Relaxed structures: KCo2In9

One point defect at a time was put into KCo2In9: Co vacancy; In vacancy (10-fold site); In vacancy (2-fold site). The perfect cell has 24 atoms. Its lattice was held, and the atoms relaxed.

A neutral Co vacancy in KCo2In9 (P6/mmm), 24-atom cell, relaxed in PBE:
{"group": "P-6m2", "cell": {"a": 8.871, "c": 8.58}, "sites": [["Co", "1d", "1/3", "2/3", 0.5], ["Co", "1e", "2/3", "1/3", 0], ["Co", "1f", "2/3", "1/3", 0.5], ["In", "3j", 0.0163, 0.5081, 0], ["In", "3k", 0.5009, 0.0018, 0.5], ["In", "6n", 0.2076, 0.4152, 0.2553], ["In", "6n", 0.4233, 0.2117, 0.2437], ["K", "1a", 0, 0, 0], ["K", "1b", 0, 0, 0.5]]}

A neutral In vacancy (10-fold site) in KCo2In9 (P6/mmm), 24-atom cell, relaxed in PBE:
{"group": "Amm2", "cell": {"a": 8.58, "b": 8.871, "c": 15.365}, "sites": [["Co", "4c", 0.2339, 0, 0.3394], ["Co", "4c", 0.2482, 0, 0.6711], ["In", "2a", 0, 0, 0.2116], ["In", "2a", 0, 0, 0.7914], ["In", "2b", 0.5, 0, 0.7902], ["In", "4c", 0.2419, 0, 0.5037], ["In", "4d", 0, 0.187, 0.6093], ["In", "4d", 0, 0.1921, 0.3956], ["In", "4e", 0.5, 0.1728, 0.3878], ["In", "4e", 0.5, 0.1789, 0.6013], ["In", "8f", 0.2618, 0.237, 0.2449], ["K", "4c", 0.2539, 0, 0.0003]]}

A neutral In vacancy (2-fold site) in KCo2In9 (P6/mmm), 24-atom cell, relaxed in PBE:
{"group": "Cmmm", "cell": {"a": 8.871, "b": 15.365, "c": 8.58}, "sites": [["Co", "4i", 0, 0.3283, 0], ["Co", "4j", 0, 0.3333, 0.5], ["In", "2c", 0, 0.5, 0.5], ["In", "4e", 0.25, 0.25, 0], ["In", "4f", 0.25, 0.25, 0.5], ["In", "8n", 0, 0.2078, 0.2527], ["In", "16r", 0.1767, 0.3991, 0.2339], ["K", "2a", 0, 0, 0], ["K", "2d", 0, 0, 0.5]]}
